Relaxed structures from a DFT study of Mo on C's site in C (Fd-3m)

They can include metastable forms, forms that only their symmetry keeps from distorting, and reference structures, such as a clean host or a free molecule. Many lattices were held, and may come from another functional.

A supercell with the defect (63 C and 1 Mo atoms, charge +1, net moment 1 μB), relaxed in r2SCAN:
64
Lattice="0 0 7.1222 0 -7.1222 0 7.1222 0 0" pbc="T T T"
Mo 0.444 -6.677 0.445
C 4.005 -6.677 0.445
C 2.277 -4.852 0.432
C 0.444 -3.116 0.445
C 4.005 -3.116 0.445
C 5.733 -1.38 0.432
C 5.733 -4.852 0.458
C 2.277 -1.38 0.458
C 3.13 -5.784 1.338
C 1.335 -4 1.331
C 4.867 -3.978 1.335
C 3.143 -2.254 1.335
C 6.675 -2.232 1.331
C 4.879 -0.448 1.338
C 6.478 -5.621 1.502
C 1.532 -0.612 1.502
C 3.999 -4.89 2.232
C 2.228 -3.123 2.228
C 5.782 -3.109 2.228
C 4.011 -1.342 2.232
C 2.277 -6.69 2.27
C 5.733 -6.664 2.27
C 0.435 -4.868 2.255
C 0.453 -1.365 2.255
C 1.335 -5.792 3.123
C 4.867 -5.787 3.144
C 3.112 -4.007 3.116
C 6.675 -3.987 3.136
C 1.335 -2.245 3.136
C 4.898 -2.225 3.116
C 3.143 -0.445 3.144
C 6.675 -0.441 3.123
C 0.444 -6.677 4.006
C 4.005 -6.677 4.006
C 2.228 -4.894 4
C 5.782 -4.894 4.013
C 0.444 -3.116 4.006
C 4.005 -3.116 4.006
C 2.228 -1.338 4.013
C 5.782 -1.338 4
C 3.143 -5.787 4.868
C 6.675 -5.792 4.89
C 1.335 -3.987 4.877
C 4.898 -4.007 4.897
C 3.112 -2.225 4.897
C 6.675 -2.245 4.877
C 1.335 -0.441 4.89
C 4.867 -0.445 4.868
C 2.277 -6.664 5.742
C 5.733 -6.69 5.742
C 0.453 -4.867 5.758
C 4.011 -4.89 5.78
C 2.228 -3.109 5.784
C 5.782 -3.123 5.784
C 0.435 -1.365 5.758
C 3.999 -1.342 5.78
C 1.532 -5.62 6.511
C 6.477 -0.612 6.51
C 4.879 -5.784 6.674
C 3.143 -3.978 6.677
C 6.675 -4 6.682
C 4.867 -2.254 6.677
C 1.335 -2.232 6.682
C 3.13 -0.448 6.674

A supercell with the defect (215 C and 1 Mo atoms, charge +1, net moment 1 μB), relaxed in r2SCAN:
216
Lattice="0 0 10.6834 0 -10.6834 0 10.6834 0 0" pbc="T T T"
Mo 0.496 -10.247 0.437
C 4.024 -10.238 0.445
C 7.548 -10.238 0.445
C 5.786 -8.452 0.444
C 2.291 -8.403 0.425
C 0.444 -6.67 0.443
C 4.028 -6.655 0.442
C 7.547 -6.657 0.446
C 2.228 -4.897 0.445
C 5.788 -4.897 0.445
C 9.345 -4.897 0.445
C 0.444 -3.123 0.448
C 4.028 -3.138 0.448
C 7.546 -3.136 0.445
C 9.28 -1.383 0.438
C 5.786 -1.341 0.446
C 9.282 -8.411 0.453
C 2.292 -1.39 0.467
C 3.144 -9.347 1.336
C 6.667 -9.344 1.339
C 1.339 -7.557 1.325
C 4.902 -7.56 1.336
C 8.414 -7.53 1.336
C 3.121 -5.783 1.335
C 6.669 -5.778 1.336
C 10.235 -5.783 1.337
C 1.338 -4.012 1.339
C 4.905 -4.017 1.337
C 8.452 -4.011 1.337
C 3.163 -2.269 1.342
C 6.669 -2.234 1.339
C 10.234 -2.238 1.334
C 8.424 -0.451 1.342
C 4.905 -0.45 1.34
C 10.029 -9.207 1.476
C 1.544 -0.63 1.523
C 5.786 -10.239 2.231
C 4.016 -8.454 2.229
C 0.437 -8.439 2.245
C 7.547 -8.449 2.234
C 2.228 -6.675 2.226
C 5.785 -6.673 2.229
C 9.338 -6.666 2.228
C 0.445 -4.898 2.228
C 4.01 -4.9 2.229
C 7.565 -4.896 2.229
C 2.236 -3.134 2.234
C 5.788 -3.123 2.23
C 9.345 -3.121 2.229
C 4.03 -1.347 2.238
C 7.554 -1.342 2.232
C 2.291 -10.258 2.28
C 9.282 -10.23 2.273
C 0.457 -1.376 2.267
C 1.339 -9.358 3.127
C 4.902 -9.347 3.123
C 3.117 -7.568 3.115
C 6.669 -7.562 3.122
C 10.23 -7.548 3.135
C 1.336 -5.786 3.118
C 4.896 -5.787 3.118
C 8.453 -5.782 3.12
C 3.121 -4.015 3.122
C 6.678 -4.008 3.119
C 10.237 -4.011 3.12
C 4.906 -2.234 3.125
C 8.455 -2.227 3.118
C 6.669 -0.448 3.125
C 10.234 -0.443 3.129
C 8.414 -9.347 3.153
C 1.341 -2.26 3.151
C 3.163 -0.452 3.159
C 0.444 -10.241 4.013
C 4.028 -10.241 4.028
C 7.547 -10.238 4.026
C 2.228 -8.458 4.008
C 5.785 -8.455 4.011
C 9.338 -8.455 4.017
C 0.444 -6.669 4.014
C 4.007 -6.677 4.006
C 7.565 -6.675 4.009
C 2.228 -4.9 4.01
C 5.787 -4.898 4.008
C 9.345 -4.896 4.009
C 0.446 -3.133 4.023
C 4.009 -3.121 4.011
C 7.567 -3.118 4.008
C 2.236 -1.344 4.024
C 5.789 -1.34 4.013
C 9.345 -1.338 4.011
C 3.121 -9.348 4.9
C 6.669 -9.347 4.905
C 10.235 -9.346 4.9
C 1.336 -7.565 4.897
C 4.896 -7.565 4.896
C 8.453 -7.563 4.901
C 3.117 -5.787 4.896
C 6.676 -5.786 4.898
C 10.236 -5.783 4.9
C 1.336 -4.014 4.904
C 4.898 -4.008 4.899
C 8.456 -4.007 4.897
C 3.121 -2.232 4.906
C 6.678 -2.228 4.899
C 10.237 -2.23 4.901
C 1.338 -0.449 4.902
C 4.905 -0.447 4.908
C 8.452 -0.446 4.901
C 2.228 -10.238 5.787
C 5.788 -10.238 5.787
C 9.345 -10.238 5.787
C 0.445 -8.455 5.785
C 4.01 -8.454 5.783
C 7.565 -8.455 5.787
C 2.228 -6.674 5.783
C 5.787 -6.675 5.786
C 9.345 -6.675 5.787
C 0.446 -4.897 5.787
C 4.007 -4.897 5.787
C 7.566 -4.897 5.787
C 2.228 -3.119 5.791
C 5.787 -3.118 5.788
C 9.345 -3.119 5.786
C 0.445 -1.338 5.788
C 4.009 -1.339 5.79
C 7.564 -1.338 5.786
C 1.338 -9.344 6.672
C 4.905 -9.346 6.666
C 8.452 -9.347 6.672
C 3.121 -7.561 6.668
C 6.678 -7.564 6.675
C 10.237 -7.563 6.673
C 1.336 -5.779 6.67
C 4.898 -5.785 6.675
C 8.456 -5.786 6.676
C 3.117 -4.005 6.678
C 6.676 -4.007 6.676
C 10.236 -4.01 6.674
C 1.335 -2.227 6.677
C 4.896 -2.228 6.678
C 8.453 -2.23 6.673
C 3.121 -0.444 6.674
C 6.668 -0.446 6.668
C 10.235 -0.446 6.674
C 4.028 -10.235 7.546
C 7.546 -10.239 7.547
C 2.236 -8.449 7.55
C 0.444 -10.236 7.561
C 5.788 -8.453 7.56
C 9.345 -8.455 7.563
C 0.446 -6.661 7.551
C 4.009 -6.672 7.563
C 7.567 -6.675 7.565
C 2.228 -4.893 7.564
C 5.787 -4.896 7.565
C 9.345 -4.897 7.565
C 0.444 -3.124 7.559
C 4.006 -3.116 7.567
C 7.564 -3.119 7.565
C 2.228 -1.335 7.566
C 5.785 -1.339 7.563
C 9.338 -1.338 7.556
C 3.163 -9.341 8.415
C 6.669 -9.345 8.449
C 10.234 -9.35 8.445
C 4.906 -7.559 8.449
C 1.341 -7.533 8.423
C 10.23 -2.245 8.438
C 1.339 -0.434 8.447
C 8.412 -0.446 8.419
C 8.455 -7.565 8.456
C 3.121 -5.778 8.452
C 6.678 -5.785 8.455
C 10.237 -5.782 8.453
C 1.335 -4.006 8.456
C 4.896 -4.006 8.456
C 8.453 -4.011 8.453
C 3.117 -2.224 8.459
C 6.668 -2.231 8.452
C 4.902 -0.446 8.451
C 2.292 -10.216 9.293
C 5.786 -10.238 9.343
C 9.28 -10.246 9.3
C 7.554 -8.451 9.342
C 0.457 -8.417 9.307
C 4.03 -8.446 9.336
C 2.236 -6.659 9.339
C 5.789 -6.67 9.343
C 9.345 -6.672 9.345
C 0.445 -4.895 9.346
C 4.009 -4.893 9.345
C 7.564 -4.897 9.345
C 2.228 -3.117 9.348
C 5.785 -3.121 9.345
C 9.338 -3.128 9.345
C 0.436 -1.355 9.328
C 4.016 -1.339 9.345
C 7.545 -1.344 9.339
C 1.544 -9.16 10.054
C 10.018 -0.591 10.092
C 4.905 -9.343 10.234
C 8.424 -9.342 10.233
C 6.669 -7.558 10.236
C 10.234 -7.554 10.24
C 3.163 -7.524 10.232
C 1.338 -5.781 10.235
C 4.905 -5.776 10.237
C 8.452 -5.782 10.237
C 3.121 -4.009 10.239
C 6.668 -4.015 10.238
C 10.235 -4.009 10.237
C 8.412 -2.264 10.238
C 1.339 -2.236 10.25
C 4.902 -2.233 10.238
C 3.144 -0.445 10.238
C 6.667 -0.448 10.235

A supercell with the defect (63 C and 1 Mo atoms, charge +1, net moment 1 μB), relaxed in HSE06 with r2SCAN's correction to the forces for the k-mesh:
64
Lattice="0 0 7.0868 0 -7.0868 0 7.0868 0 0" pbc="T T T"
Mo 0.444 -6.645 0.442
C 3.987 -6.645 0.442
C 2.269 -4.828 0.431
C 0.444 -3.101 0.442
C 3.987 -3.101 0.443
C 5.705 -1.374 0.431
C 5.705 -4.828 0.454
C 2.269 -1.374 0.453
C 3.116 -5.754 1.333
C 1.329 -3.979 1.325
C 4.843 -3.957 1.329
C 3.128 -2.242 1.329
C 6.642 -2.22 1.325
C 4.856 -0.445 1.333
C 6.444 -5.592 1.495
C 1.528 -0.607 1.495
C 3.983 -4.866 2.221
C 0.435 -4.845 2.242
C 2.219 -3.107 2.216
C 5.756 -3.095 2.216
C 0.451 -1.358 2.242
C 3.992 -1.336 2.221
C 2.269 -6.655 2.259
C 5.705 -6.633 2.258
C 1.329 -5.762 3.107
C 4.843 -5.757 3.129
C 3.097 -3.985 3.101
C 6.643 -3.966 3.12
C 1.329 -2.233 3.12
C 4.874 -2.214 3.101
C 3.128 -0.443 3.129
C 6.642 -0.437 3.107
C 0.444 -6.645 3.985
C 3.987 -6.644 3.986
C 2.219 -4.871 3.979
C 5.756 -4.87 3.991
C 0.443 -3.101 3.985
C 3.987 -3.101 3.985
C 2.219 -1.332 3.992
C 5.756 -1.332 3.979
C 3.128 -5.757 4.845
C 4.843 -0.443 4.845
C 6.642 -5.762 4.867
C 1.329 -3.966 4.854
C 4.874 -3.986 4.873
C 3.097 -2.214 4.873
C 6.643 -2.233 4.854
C 1.329 -0.437 4.867
C 5.705 -6.656 5.713
C 2.269 -6.633 5.712
C 0.451 -4.844 5.729
C 0.436 -1.359 5.728
C 3.992 -4.866 5.75
C 2.219 -3.095 5.755
C 5.756 -3.107 5.755
C 3.982 -1.336 5.75
C 1.528 -5.592 6.479
C 6.444 -0.608 6.479
C 4.856 -5.754 6.642
C 3.128 -3.958 6.644
C 6.642 -3.979 6.649
C 1.329 -2.22 6.649
C 4.843 -2.242 6.644
C 3.115 -0.445 6.642

A supercell with the defect (63 C and 1 Mo atoms, charge +1, net moment 1 μB), relaxed in PBEsol with r2SCAN's correction to the forces for the k-mesh:
64
Lattice="0 0 7.1099 0 -7.1099 0 7.1099 0 0" pbc="T T T"
Mo 0.445 -6.666 0.444
C 4 -6.666 0.444
C 2.277 -4.844 0.434
C 0.445 -3.111 0.444
C 4 -3.111 0.444
C 5.723 -1.378 0.434
C 5.723 -4.844 0.453
C 2.277 -1.378 0.453
C 3.126 -5.772 1.338
C 1.334 -3.993 1.329
C 4.859 -3.97 1.335
C 3.138 -2.249 1.335
C 6.663 -2.227 1.329
C 4.871 -0.447 1.338
C 6.461 -5.61 1.5
C 1.536 -0.609 1.5
C 0.439 -4.863 2.247
C 3.995 -4.882 2.228
C 2.226 -3.117 2.223
C 5.774 -3.105 2.223
C 0.451 -1.36 2.247
C 4.005 -1.341 2.228
C 2.277 -6.676 2.265
C 5.723 -6.657 2.265
C 1.334 -5.781 3.117
C 4.859 -5.775 3.14
C 3.107 -3.998 3.112
C 6.663 -3.98 3.13
C 1.334 -2.239 3.13
C 4.89 -2.221 3.112
C 3.138 -0.444 3.14
C 6.663 -0.438 3.117
C 0.445 -6.666 3.998
C 4 -6.666 3.998
C 2.226 -4.887 3.992
C 5.774 -4.887 4.004
C 0.445 -3.111 3.998
C 4 -3.111 3.998
C 2.226 -1.336 4.004
C 5.774 -1.336 3.992
C 3.138 -5.775 4.861
C 6.663 -5.781 4.883
C 1.334 -3.98 4.871
C 4.89 -3.998 4.889
C 3.107 -2.221 4.889
C 6.663 -2.239 4.871
C 1.334 -0.438 4.883
C 4.859 -0.444 4.861
C 2.277 -6.657 5.732
C 5.723 -6.676 5.732
C 0.451 -4.863 5.75
C 4.005 -4.882 5.769
C 2.226 -3.105 5.774
C 5.774 -3.117 5.774
C 0.439 -1.36 5.75
C 3.995 -1.341 5.769
C 1.536 -5.61 6.5
C 6.461 -0.609 6.5
C 4.871 -5.772 6.663
C 3.138 -3.97 6.666
C 6.663 -3.993 6.671
C 1.334 -2.227 6.671
C 4.859 -2.249 6.666
C 3.126 -0.447 6.663
